Relaxed structures: YMnAu4

The outermost plane of Au on both faces of a (110) film of YMnAu4 was replaced by Cu, Pd or Ag. The film has 18 atoms in its cell. They relaxed, at the in-plane lattice that an earlier step gave it.

A (110) film of YMnAu4, about 8 Å thick, spin-polarized, relaxed in PBEsol:
18
Lattice="8.7903 0 0 0 4.983 0 0 0 17.9938" pbc="T T F"
Y 0 2.491 6.306
Au 1.579 0 6.514
Au 7.211 0 6.514
Au 3.027 2.491 6.61
Au 5.763 2.491 6.61
Mn 4.395 0 6.656
Y 0 0 8.997
Au 3.024 0 8.997
Au 5.766 0 8.997
Au 1.476 2.491 8.997
Mn 4.395 2.491 8.997
Au 7.314 2.491 8.997
Mn 4.395 0 11.338
Au 3.027 2.491 11.384
Au 5.763 2.491 11.384
Au 1.579 0 11.48
Au 7.211 0 11.48
Y 0 2.491 11.687

A (110) film of YMnAu4, about 8 Å thick, spin-polarized, relaxed in r2SCAN:
18
Lattice="8.7903 0 0 0 4.983 0 0 0 17.9938" pbc="T T F"
Y 0 2.491 6.266
Au 1.566 0 6.451
Au 7.224 0 6.451
Au 3.023 2.491 6.505
Au 5.767 2.491 6.505
Mn 4.395 0 6.561
Y 0 0 8.997
Au 3.029 0 8.997
Au 5.761 0 8.997
Au 1.495 2.491 8.997
Mn 4.395 2.491 8.997
Au 7.295 2.491 8.997
Mn 4.395 0 11.433
Au 1.566 0 11.542
Au 7.224 0 11.542
Au 3.023 2.491 11.488
Au 5.767 2.491 11.488
Y 0 2.491 11.728

A (110) film of YMnAu4, about 8 Å thick, with Cu for the outermost Au, spin-polarized, relaxed in PBEsol:
18
Lattice="8.7903 0 0 0 4.983 0 0 0 18.3827" pbc="T T F"
Y 0 2.491 6.635
Cu 1.74 0 6.902
Mn 4.395 0 6.918
Cu 7.05 0 6.902
Cu 3.115 2.491 7.02
Cu 5.676 2.491 7.02
Y 0 0 9.191
Au 3.007 0 9.191
Au 5.784 0 9.191
Au 1.539 2.491 9.191
Mn 4.395 2.491 9.191
Au 7.251 2.491 9.191
Cu 3.115 2.491 11.362
Cu 5.676 2.491 11.362
Cu 1.74 0 11.481
Mn 4.395 0 11.464
Cu 7.05 0 11.481
Y 0 2.491 11.748

A (110) film of YMnAu4, about 8 Å thick, with Cu for the outermost Au, spin-polarized, relaxed in r2SCAN:
18
Lattice="8.7903 0 0 0 4.983 0 0 0 18.3827" pbc="T T F"
Y 0 2.491 6.587
Mn 4.395 0 6.841
Cu 1.727 0 6.877
Cu 7.063 0 6.877
Cu 3.103 2.491 6.972
Cu 5.688 2.491 6.972
Y 0 0 9.191
Au 3.009 0 9.191
Au 5.782 0 9.191
Au 1.536 2.491 9.191
Mn 4.395 2.491 9.191
Au 7.254 2.491 9.191
Cu 3.103 2.491 11.411
Cu 5.688 2.491 11.411
Cu 1.727 0 11.506
Mn 4.395 0 11.542
Cu 7.063 0 11.506
Y 0 2.491 11.795

A (110) film of YMnAu4, about 8 Å thick, with Pd for the outermost Au, spin-polarized, relaxed in PBEsol:
18
Lattice="8.7903 0 0 0 4.983 0 0 0 18.3827" pbc="T T F"
Y 0 2.491 6.558
Pd 1.534 0 6.845
Pd 7.256 0 6.845
Mn 4.395 0 6.905
Pd 3.024 2.491 6.979
Pd 5.766 2.491 6.979
Y 0 0 9.191
Au 3.006 0 9.191
Au 5.784 0 9.191
Au 1.463 2.491 9.191
Mn 4.395 2.491 9.191
Au 7.328 2.491 9.191
Pd 3.024 2.491 11.404
Pd 5.766 2.491 11.404
Pd 1.534 0 11.538
Mn 4.395 0 11.478
Pd 7.256 0 11.538
Y 0 2.491 11.825

A (110) film of YMnAu4, about 8 Å thick, with Pd for the outermost Au, spin-polarized, relaxed in r2SCAN:
18
Lattice="8.7903 0 0 0 4.983 0 0 0 18.3827" pbc="T T F"
Y 0 2.491 6.51
Pd 1.515 0 6.795
Mn 4.395 0 6.844
Pd 7.276 0 6.795
Pd 3.015 2.491 6.927
Pd 5.775 2.491 6.927
Y 0 0 9.191
Au 3 0 9.191
Au 5.79 0 9.191
Au 1.475 2.491 9.191
Mn 4.395 2.491 9.191
Au 7.315 2.491 9.191
Mn 4.395 0 11.539
Pd 3.015 2.491 11.455
Pd 5.775 2.491 11.455
Pd 1.515 0 11.587
Pd 7.276 0 11.587
Y 0 2.491 11.873

A (110) film of YMnAu4, about 8 Å thick, with Ag for the outermost Au, spin-polarized, relaxed in PBEsol:
18
Lattice="8.7903 0 0 0 4.983 0 0 0 18.3827" pbc="T T F"
Y 0 2.491 6.54
Ag 1.624 0 6.679
Ag 7.166 0 6.679
Ag 3.032 2.491 6.791
Ag 5.758 2.491 6.791
Mn 4.395 0 6.906
Y 0 0 9.191
Au 3.003 0 9.191
Au 5.787 0 9.191
Au 1.507 2.491 9.191
Mn 4.395 2.491 9.191
Au 7.284 2.491 9.191
Mn 4.395 0 11.477
Ag 3.032 2.491 11.591
Ag 5.758 2.491 11.591
Ag 1.624 0 11.703
Ag 7.166 0 11.703
Y 0 2.491 11.842

A (110) film of YMnAu4, about 8 Å thick, with Ag for the outermost Au, spin-polarized, relaxed in r2SCAN:
18
Lattice="8.7903 0 0 0 4.983 0 0 0 18.3827" pbc="T T F"
Y 0 2.491 6.514
Ag 1.615 0 6.621
Ag 7.176 0 6.621
Ag 3.03 2.491 6.704
Ag 5.761 2.491 6.704
Mn 4.395 0 6.826
Y 0 0 9.191
Au 3.007 0 9.191
Au 5.783 0 9.191
Au 1.521 2.491 9.191
Mn 4.395 2.491 9.191
Au 7.269 2.491 9.191
Mn 4.395 0 11.557
Ag 3.03 2.491 11.678
Ag 5.761 2.491 11.678
Ag 1.615 0 11.762
Ag 7.176 0 11.762
Y 0 2.491 11.868
